Orthorhombic Fe5CoAl3Si3 from first principles

Fe5CoAl3Si3 was built from Co2AlSi (Fm-3m) by replacing 83.3% of the Co by Fe in an ordered pattern.

How was it computed?
We optimised the atoms and lattice with plane-wave r2SCAN in our DFT code, keeping the symmetry. For comparison we relaxed it with PBEsol (our DFT code) and the machine-learned potential MACE-MPA-0.

Computing times, on virtual CPUs of a shared AMD EPYC server
Method | k-points | One run
r2SCAN (our DFT code) | 8×8×8 | 3.1 min on 1 CPU
PBEsol (our DFT code) | 8×8×8 | 1.7 min on 1 CPU
TM (VASP) | 8×8×8 | not given
r2SCAN (our DFT code, second run) | 8×8×8 | 76 s on 1 CPU
MACE-MPA-0 | n/a | under 1 s on 1 CPU
One run is the wall time to compute the 12-atom cell from scratch, at fixed geometry with those k-points, plus any analysis of its bands, orbitals and charges, which differs between methods.

The properties listed below are for a state with no moment on Co or Fe. The density of states is a broadened average over interpolated bands, and can be 20% or more from the value at the Fermi level itself.

Where are the atoms?
Orthorhombic, Imm2 (No. 44), with a = 3.920 Å, b = 11.755 Å, c = 5.548 Å
Al 4d (0, 0.3325, 0.999), 2a (0, 0, 0.002)
Si 2a (0, 0, 0.494), 4d (0, 0.3313, 0.503)
Fe 4d (0, 0.1641, 0.750), 2b (1/2, 0, 0.250), 4d (0, 0.1668, 0.250)
Co 2b (0, 1/2, 1/4)

What does the calculation predict?
Property | Method and value
Formation energy (eV/atom) | r2SCAN gives −0.318, PBEsol gives −0.586, MACE-MPA-0 gives −0.493
Volume per atom (Å³) | r2SCAN gives 10.65, PBEsol gives 10.65, MACE-MPA-0 gives 10.79
Bulk modulus (GPa) | PBEsol gives 234, MACE-MPA-0 gives 250
Density of states within 0.4 eV of E_F (states/eV per atom) | r2SCAN gives 0.57, PBEsol gives 0.66
Shear modulus (GPa) | PBEsol gives 141, MACE-MPA-0 gives 131
Debye temperature from elasticity (K) | PBEsol gives 697, MACE-MPA-0 gives 676

It has no band gap in r2SCAN, and the states at the Fermi level are mainly Fe d.

What is known of its stability?
At 0 K, r2SCAN finds no imaginary vibration at the zone centre. Its r2SCAN energy of mixing from Co2AlSi and Fe2AlSi in the Fm-3m structure is −24 meV/atom.